Relaxed structures: Cu2InAlO4

In Cu2InAlO4, every Al atom was replaced by Sc or Ga. Each began in the structure of Cu2InAlO4, and the atoms and the lattice relaxed within its symmetry.

Cu2InAlO4 (P-3m1), relaxed in AM05 (VASP):
{"group": "P-3m1", "cell": {"a": 3.074, "c": 11.538}, "sites": [["Al", "1a", 0, 0, 0], ["Cu", "2d", "1/3", "2/3", 0.2381], ["In", "1b", 0, 0, 0.5], ["O", "2d", "1/3", "2/3", 0.0783], ["O", "2d", "1/3", "2/3", 0.3973]]}

Cu2InAlO4 (P-3m1), relaxed in rSCAN (VASP):
{"group": "P-3m1", "cell": {"a": 3.063, "c": 11.558}, "sites": [["Al", "1a", 0, 0, 0], ["Cu", "2d", "1/3", "2/3", 0.238], ["In", "1b", 0, 0, 0.5], ["O", "2d", "1/3", "2/3", 0.0779], ["O", "2d", "1/3", "2/3", 0.3976]]}

Cu2InScO4 (P-3m1), relaxed in rSCAN (VASP):
{"group": "P-3m1", "cell": {"a": 3.262, "c": 11.484}, "sites": [["Cu", "2d", "1/3", "2/3", 0.2457], ["In", "1b", 0, 0, 0.5], ["O", "2d", "1/3", "2/3", 0.0871], ["O", "2d", "1/3", "2/3", 0.4058], ["Sc", "1a", 0, 0, 0]]}

Cu2InGaO4 (P-3m1), relaxed in r2SCAN (our DFT code):
{"group": "P-3m1", "cell": {"a": 3.132, "c": 11.548}, "sites": [["Cu", "2d", "1/3", "2/3", 0.2416], ["Ga", "1a", 0, 0, 0], ["In", "1b", 0, 0, 0.5], ["O", "2d", "1/3", "2/3", 0.0823], ["O", "2d", "1/3", "2/3", 0.4008]]}

Cu2InGaO4 (P-3m1), relaxed in AM05 (VASP):
{"group": "P-3m1", "cell": {"a": 3.143, "c": 11.545}, "sites": [["Cu", "2d", "1/3", "2/3", 0.2416], ["Ga", "1a", 0, 0, 0], ["In", "1b", 0, 0, 0.5], ["O", "2d", "1/3", "2/3", 0.0825], ["O", "2d", "1/3", "2/3", 0.4005]]}

Cu2InGaO4 (P-3m1), relaxed in rSCAN (VASP):
{"group": "P-3m1", "cell": {"a": 3.135, "c": 11.564}, "sites": [["Cu", "2d", "1/3", "2/3", 0.2416], ["Ga", "1a", 0, 0, 0], ["In", "1b", 0, 0, 0.5], ["O", "2d", "1/3", "2/3", 0.0822], ["O", "2d", "1/3", "2/3", 0.4009]]}

Cu2InScO4 (P-3m1), held on the lattice of Cu2InAlO4, relaxed in r2SCAN (our DFT code):
{"group": "P-3m1", "cell": {"a": 3.067, "c": 11.545}, "sites": [["Cu", "2d", "1/3", "2/3", 0.2451], ["In", "1b", 0, 0, 0.5], ["O", "2d", "1/3", "2/3", 0.0903], ["O", "2d", "1/3", "2/3", 0.4012], ["Sc", "1a", 0, 0, 0]]}

Cu2InScO4 (P-3m1), held on the lattice of Cu2InAlO4, relaxed in PBEsol (our DFT code):
{"group": "P-3m1", "cell": {"a": 3.068, "c": 11.51}, "sites": [["Cu", "2d", "1/3", "2/3", 0.2444], ["In", "1b", 0, 0, 0.5], ["O", "2d", "1/3", "2/3", 0.0897], ["O", "2d", "1/3", "2/3", 0.4005], ["Sc", "1a", 0, 0, 0]]}

Cu2InScO4 (P-3m1), held on the lattice of Cu2InAlO4, relaxed in rSCAN (VASP):
{"group": "P-3m1", "cell": {"a": 3.063, "c": 11.56}, "sites": [["Cu", "2d", "1/3", "2/3", 0.2451], ["In", "1b", 0, 0, 0.5], ["O", "2d", "1/3", "2/3", 0.0902], ["O", "2d", "1/3", "2/3", 0.4012], ["Sc", "1a", 0, 0, 0]]}
